Relaxed structures: AuZn

Shear strain was applied to AuZn between [001] and [110]. The strain is the decrease of the right angle between them, in hundredths of a radian. Only the atoms relaxed in the strained cells.

AuZn (Pm-3m), relaxed in PBE+D4 (CP2K):
{"group": "Pm-3m", "cell": {"a": 3.144}, "sites": [["Au", "1a", 0, 0, 0], ["Zn", "1b", 0.5, 0.5, 0.5]]}

AuZn (Pm-3m), +1.5% shear strain between [001] and [110], relaxed in PBE (VASP):
{"group": "C2/m", "cell": {"a": 4.508, "b": 4.507, "c": 3.187, "beta": 90.86}, "sites": [["Au", "2a", 0, 0, 0], ["Zn", "2d", 0, 0.5, 0.5]]}

AuZn (Pm-3m), +1.5% shear strain between [001] and [110], relaxed in LDA (GPAW):
{"group": "C2/m", "cell": {"a": 4.385, "b": 4.385, "c": 3.101, "beta": 90.86}, "sites": [["Au", "2a", 0, 0, 0], ["Zn", "2d", 0, 0.5, 0.5]]}

AuZn (Pm-3m), +1.5% shear strain between [001] and [110], relaxed in PBE+D4 (CP2K):
{"group": "C2/m", "cell": {"a": 4.447, "b": 4.447, "c": 3.144, "beta": 90.86}, "sites": [["Au", "2a", 0, 0, 0], ["Zn", "2d", 0, 0.5, 0.5]]}

AuZn (Pm-3m), +3% shear strain between [001] and [110], relaxed in PBE (VASP):
{"group": "C2/m", "cell": {"a": 4.508, "b": 4.507, "c": 3.188, "beta": 91.72}, "sites": [["Au", "2a", 0, 0, 0], ["Zn", "2d", 0, 0.5, 0.5]]}

AuZn (Pm-3m), +3% shear strain between [001] and [110], relaxed in LDA (GPAW):
{"group": "C2/m", "cell": {"a": 4.386, "b": 4.385, "c": 3.101, "beta": 91.72}, "sites": [["Au", "2a", 0, 0, 0], ["Zn", "2d", 0, 0.5, 0.5]]}

AuZn (Pm-3m), +4.5% shear strain between [001] and [110], relaxed in PBE (VASP):
{"group": "C2/m", "cell": {"a": 4.509, "b": 4.507, "c": 3.188, "beta": 92.58}, "sites": [["Au", "2a", 0, 0, 0], ["Zn", "2d", 0, 0.5, 0.5]]}

AuZn (Pm-3m), +4.5% shear strain between [001] and [110], relaxed in LDA (GPAW):
{"group": "C2/m", "cell": {"a": 4.386, "b": 4.385, "c": 3.102, "beta": 92.58}, "sites": [["Au", "2a", 0, 0, 0], ["Zn", "2d", 0, 0.5, 0.5]]}
